Relaxed structures: HfW2RuO8

In HfW2RuO8, one O atom in 16 (site 1 of 4) was replaced by N or Cl. All runs used one cell of 24 atoms, in which the atoms and the lattice relaxed.

HfW2RuO8 (Cmm2), relaxed in HSE06:
{"group": "Cmm2", "cell": {"a": 6.853, "b": 6.914, "c": 5.743}, "sites": [["Hf", "2b", 0, 0.5, 0.7504], ["O", "4d", 0.1883, 0, 0.7441], ["O", "4d", 0.2214, 0, 0.2735], ["O", "4e", 0, 0.2769, 0.4733], ["O", "4e", 0, 0.2949, 0.0029], ["Ru", "2a", 0, 0, 0.0311], ["W", "2a", 0, 0, 0.4912], ["W", "2b", 0, 0.5, 0.2395]]}

N substituting for O (site 1 of 4) in HfW2RuO8 (Cmm2), 1 in 16, relaxed in r2SCAN:
24
Lattice="6.8486 0 0.0035 0 -6.8493 0 -3.4272 3.4247 -5.8602" pbc="T T T"
O -2.132 -3.425 -4.359
Hf -0.017 -3.425 -4.388
N 2.173 -3.425 -4.397
Hf 3.441 0 -4.386
O -1.288 0 -4.31
O 1.29 0 -4.321
W 3.319 -3.425 -2.947
O -0.009 -4.89 -2.795
O -0.009 -1.96 -2.795
O 3.442 -1.444 -2.811
W 0.016 0 -2.831
O 3.442 1.444 -2.811
O 1.922 -3.425 -1.593
O 1.526 0 -1.601
O 5.356 0 -1.568
O 4.906 -3.425 -1.545
W -0.068 -3.425 -1.41
W 3.445 0 -1.393
Ru 0.005 0 -0.152
Ru 3.423 -3.425 -0.123
O 3.416 -5.462 -0.041
O 0.025 -4.804 -0.044
O 0.025 -2.046 -0.044
O 3.416 -1.388 -0.041

N substituting for O (site 1 of 4) in HfW2RuO8 (Cmm2), 1 in 16, relaxed in PBEsol:
24
Lattice="6.8602 0 0.0009 0 -6.8565 0 -3.4309 3.4283 -5.7769" pbc="T T T"
O -2.14 -3.428 -4.311
Hf 0.012 -3.428 -4.335
N 2.18 -3.428 -4.348
O -1.289 0 -4.28
O 1.285 0 -4.29
Hf 3.44 0 -4.326
W 3.356 -3.428 -2.876
O -0.013 -4.896 -2.758
O -0.013 -1.96 -2.758
O 3.449 -1.451 -2.763
W 0.012 0 -2.782
O 3.449 1.451 -2.763
O 1.524 0 -1.564
O 1.918 -3.428 -1.544
O 4.919 -3.428 -1.507
O 5.365 0 -1.528
W -0.047 -3.428 -1.392
W 3.447 0 -1.378
Ru 3.424 -3.428 -0.146
Ru 0 0 -0.144
O 3.421 -5.439 -0.046
O 0.017 -4.833 -0.047
O 0.017 -2.024 -0.047
O 3.421 -1.417 -0.046

N substituting for O (site 1 of 4) in HfW2RuO8 (Cmm2), 1 in 16, relaxed in HSE06:
24
Lattice="6.8368 0 0.0048 0 -6.8626 0 -3.4224 3.4313 -5.832" pbc="T T T"
N 2.17 -3.431 -4.366
Hf 3.437 0 -4.405
O -2.135 -3.431 -4.332
Hf -0.045 -3.431 -4.308
O -1.278 0 -4.278
O 1.287 0 -4.29
W 3.285 -3.431 -2.939
O 0.002 -4.942 -2.763
O 0.002 -1.921 -2.763
O 3.438 -1.442 -2.807
W 0.019 0 -2.837
O 3.438 1.442 -2.807
O 1.917 -3.431 -1.61
O 4.901 -3.431 -1.562
O 1.533 0 -1.595
O 5.345 0 -1.567
W -0.096 -3.431 -1.402
W 3.443 0 -1.37
Ru 0.016 0 -0.167
Ru 3.421 -3.431 -0.111
O 3.415 -5.493 -0.04
O 0.028 -4.832 -0.039
O 0.028 -2.03 -0.039
O 3.415 -1.369 -0.04

Cl substituting for O (site 1 of 4) in HfW2RuO8 (Cmm2), 1 in 16, relaxed in r2SCAN:
24
Lattice="7.0733 0 0.0075 0 -6.8044 0 -3.5432 3.4022 -5.9257" pbc="T T T"
Hf -0.42 -3.402 -4.494
Cl 2.074 -3.402 -4.464
O -1.307 0 -4.354
O 1.357 0 -4.363
Hf 3.54 0 -4.377
O -2.334 -3.402 -4.305
O -0.039 -4.808 -2.881
O -0.039 -1.996 -2.881
O 3.586 -1.499 -2.947
W 0.015 0 -2.866
O 3.586 1.499 -2.947
W 3.644 -3.402 -2.561
O 1.606 0 -1.701
O 5.507 0 -1.643
O 2.042 -3.402 -1.493
W 3.574 0 -1.482
W 0.089 -3.402 -1.429
O 5.157 -3.402 -1.425
Ru 0.071 0 -0.313
O 3.471 -5.447 -0.059
O 0.083 -4.758 -0.082
O 0.083 -2.046 -0.082
O 3.471 -1.358 -0.059
Ru 3.567 -3.402 -0.044

Cl substituting for O (site 1 of 4) in HfW2RuO8 (Cmm2), 1 in 16, relaxed in PBEsol:
24
Lattice="7.0598 0 0.0085 0 -6.8114 0 -3.5373 3.4057 -5.8607" pbc="T T T"
Hf -0.421 -3.406 -4.437
Cl 2.062 -3.406 -4.409
Hf 3.548 0 -4.361
O -2.347 -3.406 -4.282
O -1.308 0 -4.328
O 1.355 0 -4.329
O 3.585 -1.492 -2.903
O 3.585 1.492 -2.903
O -0.032 -4.823 -2.849
O -0.032 -1.989 -2.849
W 0.016 0 -2.836
W 3.625 -3.406 -2.543
O 1.602 0 -1.665
O 5.505 0 -1.613
O 2.038 -3.406 -1.459
W 3.559 0 -1.453
W 0.075 -3.406 -1.409
O 5.144 -3.406 -1.399
Ru 0.064 0 -0.304
O 3.474 -5.433 -0.056
O 0.079 -4.799 -0.083
O 0.079 -2.012 -0.083
O 3.474 -1.378 -0.056
Ru 3.564 -3.406 -0.047

Cl substituting for O (site 1 of 4) in HfW2RuO8 (Cmm2), 1 in 16, relaxed in HSE06:
24
Lattice="7.0614 0 -0.0104 0 -6.7989 0 -3.5223 3.3995 -5.8972" pbc="T T T"
Hf -0.393 -3.399 -4.484
Cl 2.094 -3.399 -4.451
O 1.374 0 -4.368
Hf 3.485 0 -4.37
O -2.315 -3.399 -4.308
O -1.26 0 -4.339
O 3.577 -1.512 -2.953
O 3.577 1.512 -2.953
W 0.016 0 -2.883
O -0.089 -4.826 -2.829
O -0.089 -1.973 -2.829
W 3.676 -3.399 -2.564
O 1.589 0 -1.708
O 5.516 0 -1.623
W 0.147 -3.399 -1.453
O 2.066 -3.399 -1.506
W 3.6 0 -1.501
O 5.154 -3.399 -1.432
Ru 0.066 0 -0.281
O 3.472 -5.445 -0.065
O 0.068 -4.735 -0.078
Ru 3.573 -3.399 -0.064
O 0.068 -2.064 -0.078
O 3.472 -1.354 -0.065
